Relaxed structures: TiIrGe

A uniaxial stress strained TiIrGe along [0001]. Positive strain is tensile. Indices refer to the conventional cell of the ordered crystal (P-6m2). The atoms and the rest of the lattice relaxed, so that the only stress is the imposed one.

TiIrGe (P-6m2), relaxed in optB88-vdW (CP2K):
{"group": "P-6m2", "cell": {"a": 4.295, "c": 2.886}, "sites": [["Ge", "1f", "2/3", "1/3", 0.5], ["Ir", "1d", "1/3", "2/3", 0.5], ["Ti", "1a", 0, 0, 0]]}

TiIrGe (P-6m2), -1.5% uniaxial strain along [0001], relaxed in r2SCAN (our DFT code):
{"group": "P-6m2", "cell": {"a": 4.262, "c": 2.822}, "sites": [["Ge", "1f", "2/3", "1/3", 0.5], ["Ir", "1d", "1/3", "2/3", 0.5], ["Ti", "1a", 0, 0, 0]]}

TiIrGe (P-6m2), -1.5% uniaxial strain along [0001], relaxed in PBEsol (our DFT code):
{"group": "P-6m2", "cell": {"a": 4.247, "c": 2.797}, "sites": [["Ge", "1f", "2/3", "1/3", 0.5], ["Ir", "1d", "1/3", "2/3", 0.5], ["Ti", "1a", 0, 0, 0]]}

TiIrGe (P-6m2), -1.5% uniaxial strain along [0001], relaxed in r2SCAN+SOC (our DFT code):
{"group": "P-6m2", "cell": {"a": 4.261, "c": 2.822}, "sites": [["Ge", "1f", "2/3", "1/3", 0.5], ["Ir", "1d", "1/3", "2/3", 0.5], ["Ti", "1a", 0, 0, 0]]}

TiIrGe (P-6m2), -1.5% uniaxial strain along [0001], relaxed in HSE06 (our DFT code):
{"group": "P-6m2", "cell": {"a": 4.257, "c": 2.799}, "sites": [["Ge", "1f", "2/3", "1/3", 0.5], ["Ir", "1d", "1/3", "2/3", 0.5], ["Ti", "1a", 0, 0, 0]]}

TiIrGe (P-6m2), -1.5% uniaxial strain along [0001], relaxed in optB88-vdW (CP2K):
{"group": "P-6m2", "cell": {"a": 4.303, "c": 2.842}, "sites": [["Ge", "1f", "2/3", "1/3", 0.5], ["Ir", "1d", "1/3", "2/3", 0.5], ["Ti", "1a", 0, 0, 0]]}

TiIrGe (P-6m2), -0.75% uniaxial strain along [0001], relaxed in r2SCAN (our DFT code):
{"group": "P-6m2", "cell": {"a": 4.258, "c": 2.844}, "sites": [["Ge", "1f", "2/3", "1/3", 0.5], ["Ir", "1d", "1/3", "2/3", 0.5], ["Ti", "1a", 0, 0, 0]]}

TiIrGe (P-6m2), -0.75% uniaxial strain along [0001], relaxed in PBEsol (our DFT code):
{"group": "P-6m2", "cell": {"a": 4.243, "c": 2.819}, "sites": [["Ge", "1f", "2/3", "1/3", 0.5], ["Ir", "1d", "1/3", "2/3", 0.5], ["Ti", "1a", 0, 0, 0]]}

TiIrGe (P-6m2), -0.75% uniaxial strain along [0001], relaxed in r2SCAN+SOC (our DFT code):
{"group": "P-6m2", "cell": {"a": 4.257, "c": 2.843}, "sites": [["Ge", "1f", "2/3", "1/3", 0.5], ["Ir", "1d", "1/3", "2/3", 0.5], ["Ti", "1a", 0, 0, 0]]}

TiIrGe (P-6m2), -0.75% uniaxial strain along [0001], relaxed in HSE06 (our DFT code):
{"group": "P-6m2", "cell": {"a": 4.252, "c": 2.82}, "sites": [["Ge", "1f", "2/3", "1/3", 0.5], ["Ir", "1d", "1/3", "2/3", 0.5], ["Ti", "1a", 0, 0, 0]]}

TiIrGe (P-6m2), -0.75% uniaxial strain along [0001], relaxed in optB88-vdW (CP2K):
{"group": "P-6m2", "cell": {"a": 4.299, "c": 2.864}, "sites": [["Ge", "1f", "2/3", "1/3", 0.5], ["Ir", "1d", "1/3", "2/3", 0.5], ["Ti", "1a", 0, 0, 0]]}

TiIrGe (P-6m2), +0.75% uniaxial strain along [0001], relaxed in r2SCAN (our DFT code):
{"group": "P-6m2", "cell": {"a": 4.25, "c": 2.887}, "sites": [["Ge", "1f", "2/3", "1/3", 0.5], ["Ir", "1d", "1/3", "2/3", 0.5], ["Ti", "1a", 0, 0, 0]]}

TiIrGe (P-6m2), +0.75% uniaxial strain along [0001], relaxed in PBEsol (our DFT code):
{"group": "P-6m2", "cell": {"a": 4.235, "c": 2.861}, "sites": [["Ge", "1f", "2/3", "1/3", 0.5], ["Ir", "1d", "1/3", "2/3", 0.5], ["Ti", "1a", 0, 0, 0]]}

TiIrGe (P-6m2), +0.75% uniaxial strain along [0001], relaxed in r2SCAN+SOC (our DFT code):
{"group": "P-6m2", "cell": {"a": 4.249, "c": 2.886}, "sites": [["Ge", "1f", "2/3", "1/3", 0.5], ["Ir", "1d", "1/3", "2/3", 0.5], ["Ti", "1a", 0, 0, 0]]}

TiIrGe (P-6m2), +0.75% uniaxial strain along [0001], relaxed in HSE06 (our DFT code):
{"group": "P-6m2", "cell": {"a": 4.242, "c": 2.863}, "sites": [["Ge", "1f", "2/3", "1/3", 0.5], ["Ir", "1d", "1/3", "2/3", 0.5], ["Ti", "1a", 0, 0, 0]]}

TiIrGe (P-6m2), +0.75% uniaxial strain along [0001], relaxed in optB88-vdW (CP2K):
{"group": "P-6m2", "cell": {"a": 4.291, "c": 2.907}, "sites": [["Ge", "1f", "2/3", "1/3", 0.5], ["Ir", "1d", "1/3", "2/3", 0.5], ["Ti", "1a", 0, 0, 0]]}

TiIrGe (P-6m2), +1.5% uniaxial strain along [0001], relaxed in r2SCAN (our DFT code):
{"group": "P-6m2", "cell": {"a": 4.245, "c": 2.908}, "sites": [["Ge", "1f", "2/3", "1/3", 0.5], ["Ir", "1d", "1/3", "2/3", 0.5], ["Ti", "1a", 0, 0, 0]]}

TiIrGe (P-6m2), +1.5% uniaxial strain along [0001], relaxed in PBEsol (our DFT code):
{"group": "P-6m2", "cell": {"a": 4.231, "c": 2.883}, "sites": [["Ge", "1f", "2/3", "1/3", 0.5], ["Ir", "1d", "1/3", "2/3", 0.5], ["Ti", "1a", 0, 0, 0]]}

TiIrGe (P-6m2), +1.5% uniaxial strain along [0001], relaxed in r2SCAN+SOC (our DFT code):
{"group": "P-6m2", "cell": {"a": 4.245, "c": 2.908}, "sites": [["Ge", "1f", "2/3", "1/3", 0.5], ["Ir", "1d", "1/3", "2/3", 0.5], ["Ti", "1a", 0, 0, 0]]}

TiIrGe (P-6m2), +1.5% uniaxial strain along [0001], relaxed in HSE06 (our DFT code):
{"group": "P-6m2", "cell": {"a": 4.237, "c": 2.884}, "sites": [["Ge", "1f", "2/3", "1/3", 0.5], ["Ir", "1d", "1/3", "2/3", 0.5], ["Ti", "1a", 0, 0, 0]]}

TiIrGe (P-6m2), +1.5% uniaxial strain along [0001], relaxed in optB88-vdW (CP2K):
{"group": "P-6m2", "cell": {"a": 4.286, "c": 2.929}, "sites": [["Ge", "1f", "2/3", "1/3", 0.5], ["Ir", "1d", "1/3", "2/3", 0.5], ["Ti", "1a", 0, 0, 0]]}

TiIrGe (P-6m2), +1.5% uniaxial strain along [0001], other dimensions held, relaxed in r2SCAN (our DFT code):
{"group": "P-6m2", "cell": {"a": 4.254, "c": 2.908}, "sites": [["Ge", "1f", "2/3", "1/3", 0.5], ["Ir", "1d", "1/3", "2/3", 0.5], ["Ti", "1a", 0, 0, 0]]}

TiIrGe (P-6m2), +1.5% uniaxial strain along [0001], other dimensions held, relaxed in PBEsol (our DFT code):
{"group": "P-6m2", "cell": {"a": 4.239, "c": 2.883}, "sites": [["Ge", "1f", "2/3", "1/3", 0.5], ["Ir", "1d", "1/3", "2/3", 0.5], ["Ti", "1a", 0, 0, 0]]}

TiIrGe (P-6m2), +1.5% uniaxial strain along [0001], other dimensions held, relaxed in r2SCAN+SOC (our DFT code):
{"group": "P-6m2", "cell": {"a": 4.253, "c": 2.908}, "sites": [["Ge", "1f", "2/3", "1/3", 0.5], ["Ir", "1d", "1/3", "2/3", 0.5], ["Ti", "1a", 0, 0, 0]]}

TiIrGe (P-6m2), +1.5% uniaxial strain along [0001], other dimensions held, relaxed in HSE06 (our DFT code):
{"group": "P-6m2", "cell": {"a": 4.247, "c": 2.884}, "sites": [["Ge", "1f", "2/3", "1/3", 0.5], ["Ir", "1d", "1/3", "2/3", 0.5], ["Ti", "1a", 0, 0, 0]]}

TiIrGe (P-6m2), +1.5% uniaxial strain along [0001], other dimensions held, relaxed in optB88-vdW (CP2K):
{"group": "P-6m2", "cell": {"a": 4.295, "c": 2.929}, "sites": [["Ge", "1f", "2/3", "1/3", 0.5], ["Ir", "1d", "1/3", "2/3", 0.5], ["Ti", "1a", 0, 0, 0]]}
